Relaxed structures: Ga7P2As5

In Ga7P2As5, every Ga atom was replaced by Al or In. Each began in the structure of Ga7P2As5, and the atoms and the lattice relaxed within its symmetry.

Ga7P2As5 (R3m), relaxed in r2SCAN:
{"group": "R3m", "cell": {"a": 3.963, "c": 67.952}, "sites": [["As", "3a", 0, 0, 0.1064], ["As", "3a", 0, 0, 0.5364], ["As", "3a", 0, 0, 0.6789], ["As", "3a", 0, 0, 0.8214], ["As", "3a", 0, 0, 0.964], ["Ga", "3a", 0, 0, 0.1425], ["Ga", "3a", 0, 0, 0.285], ["Ga", "3a", 0, 0, 0.4274], ["Ga", "3a", 0, 0, 0.5726], ["Ga", "3a", 0, 0, 0.715], ["Ga", "3a", 0, 0, 0.8575], ["Ga", "3a", 0, 0, 0], ["P", "3a", 0, 0, 0.2502], ["P", "3a", 0, 0, 0.3927]]}

Ga7P2As5 (R3m), relaxed in PBEsol:
{"group": "R3m", "cell": {"a": 3.957, "c": 67.831}, "sites": [["As", "3a", 0, 0, 0.0361], ["As", "3a", 0, 0, 0.1786], ["As", "3a", 0, 0, 0.321], ["As", "3a", 0, 0, 0.4635], ["As", "3a", 0, 0, 0.8936], ["Ga", "3a", 0, 0, 0], ["Ga", "3a", 0, 0, 0.1425], ["Ga", "3a", 0, 0, 0.2849], ["Ga", "3a", 0, 0, 0.4274], ["Ga", "3a", 0, 0, 0.5726], ["Ga", "3a", 0, 0, 0.7151], ["Ga", "3a", 0, 0, 0.8575], ["P", "3a", 0, 0, 0.6074], ["P", "3a", 0, 0, 0.7498]]}

Ga7P2As5 (R3m), relaxed in r2SCAN+D3(BJ)-ATM:
{"group": "R3m", "cell": {"a": 3.949, "c": 67.702}, "sites": [["As", "3a", 0, 0, 0.036], ["As", "3a", 0, 0, 0.1786], ["As", "3a", 0, 0, 0.3211], ["As", "3a", 0, 0, 0.4636], ["As", "3a", 0, 0, 0.8936], ["Ga", "3a", 0, 0, 0], ["Ga", "3a", 0, 0, 0.1425], ["Ga", "3a", 0, 0, 0.2849], ["Ga", "3a", 0, 0, 0.4274], ["Ga", "3a", 0, 0, 0.5726], ["Ga", "3a", 0, 0, 0.7151], ["Ga", "3a", 0, 0, 0.8575], ["P", "3a", 0, 0, 0.6074], ["P", "3a", 0, 0, 0.7498]]}

Ga7P2As5 (R3m), relaxed in HISS:
{"group": "R3m", "cell": {"a": 3.944, "c": 67.679}, "sites": [["As", "3a", 0, 0, 0.1065], ["As", "3a", 0, 0, 0.5364], ["As", "3a", 0, 0, 0.6789], ["As", "3a", 0, 0, 0.8214], ["As", "3a", 0, 0, 0.964], ["Ga", "3a", 0, 0, 0.1425], ["Ga", "3a", 0, 0, 0.285], ["Ga", "3a", 0, 0, 0.4274], ["Ga", "3a", 0, 0, 0.5725], ["Ga", "3a", 0, 0, 0.715], ["Ga", "3a", 0, 0, 0.8575], ["Ga", "3a", 0, 0, 0], ["P", "3a", 0, 0, 0.2502], ["P", "3a", 0, 0, 0.3927]]}

Al7P2As5 (R3m), relaxed in r2SCAN:
{"group": "R3m", "cell": {"a": 3.974, "c": 68.141}, "sites": [["Al", "3a", 0, 0, 0], ["Al", "3a", 0, 0, 0.1425], ["Al", "3a", 0, 0, 0.285], ["Al", "3a", 0, 0, 0.4275], ["Al", "3a", 0, 0, 0.5725], ["Al", "3a", 0, 0, 0.715], ["Al", "3a", 0, 0, 0.8575], ["As", "3a", 0, 0, 0.036], ["As", "3a", 0, 0, 0.1785], ["As", "3a", 0, 0, 0.321], ["As", "3a", 0, 0, 0.4635], ["As", "3a", 0, 0, 0.8935], ["P", "3a", 0, 0, 0.6074], ["P", "3a", 0, 0, 0.7499]]}

Al7P2As5 (R3m), relaxed in PBEsol:
{"group": "R3m", "cell": {"a": 3.971, "c": 68.078}, "sites": [["Al", "3a", 0, 0, 0.1425], ["Al", "3a", 0, 0, 0.2849], ["Al", "3a", 0, 0, 0.4274], ["Al", "3a", 0, 0, 0.5726], ["Al", "3a", 0, 0, 0.7151], ["Al", "3a", 0, 0, 0.8575], ["Al", "3a", 0, 0, 0], ["As", "3a", 0, 0, 0.1064], ["As", "3a", 0, 0, 0.5365], ["As", "3a", 0, 0, 0.679], ["As", "3a", 0, 0, 0.8215], ["As", "3a", 0, 0, 0.964], ["P", "3a", 0, 0, 0.2501], ["P", "3a", 0, 0, 0.3926]]}

Al7P2As5 (R3m), relaxed in HISS:
{"group": "R3m", "cell": {"a": 3.96, "c": 67.931}, "sites": [["Al", "3a", 0, 0, 0], ["Al", "3a", 0, 0, 0.1425], ["Al", "3a", 0, 0, 0.285], ["Al", "3a", 0, 0, 0.4275], ["Al", "3a", 0, 0, 0.5726], ["Al", "3a", 0, 0, 0.715], ["Al", "3a", 0, 0, 0.8575], ["As", "3a", 0, 0, 0.036], ["As", "3a", 0, 0, 0.1785], ["As", "3a", 0, 0, 0.321], ["As", "3a", 0, 0, 0.4635], ["As", "3a", 0, 0, 0.8935], ["P", "3a", 0, 0, 0.6074], ["P", "3a", 0, 0, 0.7499]]}

In7P2As5 (R3m), relaxed in r2SCAN:
{"group": "R3m", "cell": {"a": 4.279, "c": 73.333}, "sites": [["As", "3a", 0, 0, 0.1065], ["As", "3a", 0, 0, 0.5364], ["As", "3a", 0, 0, 0.6789], ["As", "3a", 0, 0, 0.8215], ["As", "3a", 0, 0, 0.964], ["In", "3a", 0, 0, 0.1425], ["In", "3a", 0, 0, 0.285], ["In", "3a", 0, 0, 0.4275], ["In", "3a", 0, 0, 0.5725], ["In", "3a", 0, 0, 0.715], ["In", "3a", 0, 0, 0.8575], ["In", "3a", 0, 0, 0], ["P", "3a", 0, 0, 0.2501], ["P", "3a", 0, 0, 0.3926]]}

In7P2As5 (R3m), relaxed in PBEsol:
{"group": "R3m", "cell": {"a": 4.264, "c": 73.024}, "sites": [["As", "3a", 0, 0, 0.036], ["As", "3a", 0, 0, 0.1785], ["As", "3a", 0, 0, 0.321], ["As", "3a", 0, 0, 0.4635], ["As", "3a", 0, 0, 0.8935], ["In", "3a", 0, 0, 0.1425], ["In", "3a", 0, 0, 0.285], ["In", "3a", 0, 0, 0.4274], ["In", "3a", 0, 0, 0.5725], ["In", "3a", 0, 0, 0.715], ["In", "3a", 0, 0, 0.8575], ["In", "3a", 0, 0, 0], ["P", "3a", 0, 0, 0.6075], ["P", "3a", 0, 0, 0.75]]}

In7P2As5 (R3m), relaxed in r2SCAN+D3(BJ)-ATM:
{"group": "R3m", "cell": {"a": 4.263, "c": 73.055}, "sites": [["As", "3a", 0, 0, 0.036], ["As", "3a", 0, 0, 0.1785], ["As", "3a", 0, 0, 0.321], ["As", "3a", 0, 0, 0.4635], ["As", "3a", 0, 0, 0.8935], ["In", "3a", 0, 0, 0], ["In", "3a", 0, 0, 0.1425], ["In", "3a", 0, 0, 0.285], ["In", "3a", 0, 0, 0.4275], ["In", "3a", 0, 0, 0.5725], ["In", "3a", 0, 0, 0.715], ["In", "3a", 0, 0, 0.8575], ["P", "3a", 0, 0, 0.6074], ["P", "3a", 0, 0, 0.7499]]}

In7P2As5 (R3m), relaxed in HISS:
{"group": "R3m", "cell": {"a": 4.245, "c": 72.865}, "sites": [["As", "3a", 0, 0, 0.036], ["As", "3a", 0, 0, 0.1785], ["As", "3a", 0, 0, 0.321], ["As", "3a", 0, 0, 0.4635], ["As", "3a", 0, 0, 0.8935], ["In", "3a", 0, 0, 0], ["In", "3a", 0, 0, 0.1425], ["In", "3a", 0, 0, 0.285], ["In", "3a", 0, 0, 0.4275], ["In", "3a", 0, 0, 0.5725], ["In", "3a", 0, 0, 0.715], ["In", "3a", 0, 0, 0.8575], ["P", "3a", 0, 0, 0.6074], ["P", "3a", 0, 0, 0.7499]]}

Al7P2As5 (R3m), held on the lattice of Ga7P2As5, relaxed in r2SCAN:
{"group": "R3m", "cell": {"a": 3.963, "c": 67.952}, "sites": [["Al", "3a", 0, 0, 0.1425], ["Al", "3a", 0, 0, 0.285], ["Al", "3a", 0, 0, 0.4275], ["Al", "3a", 0, 0, 0.5725], ["Al", "3a", 0, 0, 0.715], ["Al", "3a", 0, 0, 0.8575], ["Al", "3a", 0, 0, 0], ["As", "3a", 0, 0, 0.1065], ["As", "3a", 0, 0, 0.5365], ["As", "3a", 0, 0, 0.679], ["As", "3a", 0, 0, 0.8215], ["As", "3a", 0, 0, 0.964], ["P", "3a", 0, 0, 0.2501], ["P", "3a", 0, 0, 0.3926]]}

Al7P2As5 (R3m), held on the lattice of Ga7P2As5, relaxed in PBEsol:
{"group": "R3m", "cell": {"a": 3.957, "c": 67.831}, "sites": [["Al", "3a", 0, 0, 0], ["Al", "3a", 0, 0, 0.1425], ["Al", "3a", 0, 0, 0.2849], ["Al", "3a", 0, 0, 0.4274], ["Al", "3a", 0, 0, 0.5726], ["Al", "3a", 0, 0, 0.7151], ["Al", "3a", 0, 0, 0.8575], ["As", "3a", 0, 0, 0.036], ["As", "3a", 0, 0, 0.1785], ["As", "3a", 0, 0, 0.321], ["As", "3a", 0, 0, 0.4635], ["As", "3a", 0, 0, 0.8936], ["P", "3a", 0, 0, 0.6075], ["P", "3a", 0, 0, 0.7499]]}

Al7P2As5 (R3m), held on the lattice of Ga7P2As5, relaxed in HISS:
{"group": "R3m", "cell": {"a": 3.944, "c": 67.678}, "sites": [["Al", "3a", 0, 0, 0], ["Al", "3a", 0, 0, 0.1425], ["Al", "3a", 0, 0, 0.285], ["Al", "3a", 0, 0, 0.4275], ["Al", "3a", 0, 0, 0.5726], ["Al", "3a", 0, 0, 0.7151], ["Al", "3a", 0, 0, 0.8575], ["As", "3a", 0, 0, 0.036], ["As", "3a", 0, 0, 0.1785], ["As", "3a", 0, 0, 0.321], ["As", "3a", 0, 0, 0.4635], ["As", "3a", 0, 0, 0.8935], ["P", "3a", 0, 0, 0.6074], ["P", "3a", 0, 0, 0.7499]]}
